Relaxed structures: Ba3Ga3Si2NbO14

Shear strain was applied to Ba3Ga3Si2NbO14 between [1-100] and [0001]. The strain is the decrease of the right angle between them, in hundredths of a radian. Indices refer to the conventional cell of the ordered crystal (P321). Only the atoms relaxed in the strained cells.

Ba3Ga3Si2NbO14 (P321), relaxed in PBEsol (VASP):
{"group": "P321", "cell": {"a": 8.532, "c": 5.194}, "sites": [["Ba", "3e", 0, 0.4294, 0], ["Ga", "3f", 0, 0.7446, 0.5], ["Nb", "1a", 0, 0, 0], ["O", "2d", "1/3", "2/3", 0.7883], ["O", "6g", 0.1059, 0.2167, 0.7739], ["O", "6g", 0.1752, 0.7013, 0.3508], ["Si", "2d", "1/3", "2/3", 0.4792]]}

Ba3Ga3Si2NbO14 (P321), +1.8% shear strain between [1-100] and [0001], relaxed in PBEsol (VASP):
{"group": "C2", "cell": {"a": 14.779, "b": 8.532, "c": 5.194, "beta": 91.03}, "sites": [["Ba", "2a", 0, 0.4284, 0], ["Ba", "4c", 0.2153, 0.786, 0.9983], ["Ga", "2b", 0, 0.7437, 0.5], ["Ga", "4c", 0.1272, 0.1283, 0.5017], ["Nb", "2a", 0, 0.9992, 0], ["O", "4c", 0.053, 0.163, 0.774], ["O", "4c", 0.0553, 0.8387, 0.7757], ["O", "4c", 0.087, 0.6142, 0.3502], ["O", "4c", 0.1088, 0.9968, 0.2281], ["O", "4c", 0.149, 0.3246, 0.3513], ["O", "4c", 0.167, 0.5004, 0.7884], ["O", "4c", 0.2377, 0.062, 0.649], ["Si", "4c", 0.1666, 0.5004, 0.4792]]}

Ba3Ga3Si2NbO14 (P321), +3.6% shear strain between [1-100] and [0001], relaxed in PBEsol (VASP):
{"group": "C2", "cell": {"a": 14.781, "b": 8.532, "c": 5.195, "beta": 92.06}, "sites": [["Ba", "2a", 0, 0.4273, 0], ["Ba", "4c", 0.2159, 0.7866, 0.9966], ["Ga", "2b", 0, 0.7427, 0.5], ["Ga", "4c", 0.1267, 0.1289, 0.5034], ["Nb", "2a", 0, 0.9983, 0], ["O", "4c", 0.0532, 0.1622, 0.7742], ["O", "4c", 0.0551, 0.8387, 0.7775], ["O", "4c", 0.0865, 0.6147, 0.3497], ["O", "4c", 0.1092, 0.9961, 0.2303], ["O", "4c", 0.1486, 0.3246, 0.352], ["O", "4c", 0.1674, 0.5009, 0.7884], ["O", "4c", 0.2384, 0.0623, 0.6489], ["Si", "4c", 0.1667, 0.5008, 0.4793]]}

Ba3Ga3Si2NbO14 (P321), +5.4% shear strain between [1-100] and [0001], relaxed in PBEsol (VASP):
{"group": "C2", "cell": {"a": 14.784, "b": 8.532, "c": 5.196, "beta": 93.09}, "sites": [["Ba", "2a", 0, 0.4261, 0], ["Ba", "4c", 0.2165, 0.7874, 0.9947], ["Ga", "2b", 0, 0.7415, 0.5], ["Ga", "4c", 0.1262, 0.1294, 0.5051], ["Nb", "2a", 0, 0.9973, 0], ["O", "4c", 0.0533, 0.1615, 0.7744], ["O", "4c", 0.055, 0.8386, 0.7792], ["O", "4c", 0.0859, 0.615, 0.3492], ["O", "4c", 0.1096, 0.9955, 0.2325], ["O", "4c", 0.1484, 0.3246, 0.3528], ["O", "4c", 0.1679, 0.5016, 0.7884], ["O", "4c", 0.2392, 0.0627, 0.6491], ["Si", "4c", 0.1668, 0.5012, 0.4793]]}
